Computed properties of LiFeO2 (C2/m)

LiFeO2 was derived from NaFeO2 (R-3m) by replacing Na by Li.

The geometry is from PBEsol (VASP, 520 eV cutoff) under symmetry constraints.

Computing times, on virtual CPUs of a shared server
Method | k-points | One run
PBEsol (VASP) | 7×12×7 | 4.5 min on 2 CPUs
r2SCAN (VASP) | 7×12×7 | 37 min on 4 CPUs
One run is the wall time to compute the 8-atom cell from scratch, at fixed geometry with those k-points, plus any analysis of its bands, orbitals and charges, which differs between methods.

PBEsol often misses the gap of magnetic compounds like this one. Bulk LiFeO2 was computed with one antiparallel order, which can lower its symmetry. At its relaxed geometry under PBEsol, the parallel order ends about 65 meV per magnetic atom higher, and no other order was tried.

Property | PBEsol
Formation energy (eV/atom) | −1.601
Volume per atom (Å³) | 8.48

It has no band gap in PBEsol.

A sample of this composition has been made, with a cell that fits Fm-3m (Panagopoulos et al., 2024).

The machine-learned potential SevenNet-0 relaxes the crystal into a higher symmetry, or very nearly so.

{"space_group": "C2/m (No. 12)", "abc_angstrom": [5.269, 2.731, 5.143], "angles": [90, 113.57, 90], "sites": [["O", "4i", 0.234, 0, 0.727], ["Li", "2a", 0, 0, 0], ["Fe", "2d", 0, 0.5, 0.5]]}

Li has 6 O at 2.06 to 2.21 Å; Fe has 6 O at 1.90 to 2.15 Å.